Relaxed structures: Sn2S3Se

The amount of Cl in Sn2S3Se was varied, by putting it in place of one S atom (site 5 of 6) in cells of 24 and 12 atoms. In each cell the atoms and the lattice relaxed.

Cl substituting for S (site 5 of 6) in Sn2S3Se (Cm), 8.33% Cl, relaxed in r2SCAN+D3(BJ) (VASP):
24
Lattice="-1.572 3.7359 6.2066 1.5728 3.7361 -6.2066 -12.5049 -1.8692 0.088" pbc="T T T"
Se -0.489 3.742 -4.517
S -3.93 3.714 -3.21
Sn -11.705 -0.001 -2.997
Sn -11.696 3.736 -2.994
Cl -7.082 1.867 -2.92
S -10.546 1.865 -1.624
Sn -5.784 3.811 -1.458
S -1.115 1.869 -1.378
S -1.114 5.604 -1.38
S -4.712 1.867 -0.158
S -4.582 5.603 -0.097
Sn -12.48 1.866 0.085
Se -7.931 -0.012 0.165
Se -7.931 3.747 0.166
S -11.337 -0.001 1.487
S -11.342 3.735 1.488
Sn -6.539 5.603 1.547
Sn -6.661 1.867 1.599
Se -2.063 3.731 1.689
S -5.502 3.756 2.996
S -8.56 1.867 3.326
S -12.122 1.869 4.582
Sn -7.356 3.659 4.749
Sn -14.052 1.868 6.292

Cl substituting for S (site 5 of 6) in Sn2S3Se (Cm), 8.33% Cl, relaxed in rev-vdW-DF2 (VASP):
24
Lattice="-1.5777 3.7617 6.2662 1.5798 3.7649 -6.2676 -12.3323 -1.8851 0.1459" pbc="T T T"
Se -0.512 3.775 -4.564
S -3.812 3.74 -3.206
Sn -11.534 -0.004 -2.971
Sn -11.516 3.761 -2.966
Cl -7.013 1.88 -2.924
S -10.352 1.875 -1.579
S -1.138 1.881 -1.393
Sn -5.699 3.838 -1.444
S -1.134 5.646 -1.4
S -4.595 1.88 -0.13
S -4.469 5.644 -0.075
Sn -12.312 1.877 0.14
Se -7.87 -0.01 0.199
Se -7.871 3.77 0.199
S -11.143 -0.002 1.557
Sn -6.565 1.88 1.647
S -11.148 3.758 1.555
Sn -6.446 5.643 1.588
Se -2.093 3.752 1.703
S -5.391 3.784 3.062
S -8.496 1.88 3.38
S -11.931 1.88 4.685
Sn -7.277 3.684 4.823
Sn -13.887 1.878 6.408

Cl substituting for S (site 5 of 6) in Sn2S3Se (Cm), 8.33% Cl, relaxed in LDA (CP2K):
24
Lattice="-1.5474 3.7005 6.1749 1.5599 3.7232 -6.1854 -11.82 -1.8768 0.2268" pbc="T T T"
Se -0.494 3.732 -4.5
S -3.588 3.687 -3.123
Sn -11.04 -0.017 -2.852
Sn -11.013 3.696 -2.851
Cl -6.742 1.849 -2.842
S -9.868 1.833 -1.488
S -1.119 1.853 -1.375
Sn -5.445 3.78 -1.388
S -1.111 5.574 -1.388
S -4.36 1.848 -0.098
S -4.233 5.56 -0.046
Se -7.57 -0.023 0.24
Sn -11.8 1.834 0.215
Se -7.568 3.708 0.235
S -10.65 -0.023 1.612
S -10.654 3.691 1.608
Sn -6.172 5.554 1.599
Sn -6.299 1.844 1.662
Se -2.051 3.696 1.683
S -5.14 3.721 3.06
S -8.196 1.839 3.38
S -11.422 1.83 4.691
Sn -6.995 3.618 4.794
Sn -13.348 1.826 6.395

Cl substituting for S (site 5 of 6) in Sn2S3Se (Cm), 16.7% Cl, relaxed in r2SCAN+D3(BJ) (VASP):
12
Lattice="0 3.7316 0 -1.5799 0 6.2888 12.5419 -1.8658 -0.0961" pbc="T T T"
Sn 0.013 0 0.011
Se 4.565 1.866 0.109
S 1.147 1.866 1.421
Sn 5.932 0 1.453
Se 10.479 1.866 1.634
S 7.01 1.866 2.865
Cl 3.858 0 3.154
Sn -0.774 1.866 3.177
S 0.366 0 4.571
S 9.847 0 4.809
Sn 5.229 1.866 4.77
S 6.347 0 6.132

Cl substituting for S (site 5 of 6) in Sn2S3Se (Cm), 16.7% Cl, relaxed in rev-vdW-DF2 (VASP):
12
Lattice="0 3.7679 0 -1.5853 0 6.3377 12.3324 -1.8839 -0.1602" pbc="T T T"
Sn 0.006 0 0.006
Se 4.438 1.884 0.075
Sn 5.841 0 1.432
S 1.166 1.884 1.426
Se 10.237 1.884 1.583
S 6.926 1.884 2.873
Cl 3.731 0 3.168
Sn -0.775 1.884 3.2
S 0.384 0 4.608
S 9.608 0 4.773
Sn 5.116 1.884 4.775
S 6.267 0 6.137

Cl substituting for S (site 5 of 6) in Sn2S3Se (Cm), 16.7% Cl, relaxed in LDA (CP2K):
12
Lattice="0 3.7168 0 -1.5558 0 6.2266 11.8111 -1.8584 -0.2308" pbc="T T T"
Sn 0.003 0 0.002
Se 4.216 1.858 0.015
Sn 5.583 0 1.372
S 1.153 1.858 1.397
Se 9.749 1.858 1.48
S 6.652 1.858 2.809
Cl 3.508 0 3.098
Sn -0.766 1.858 3.14
S 0.382 0 4.524
S 9.126 0 4.613
Sn 4.879 1.858 4.661
S 6.013 0 5.98
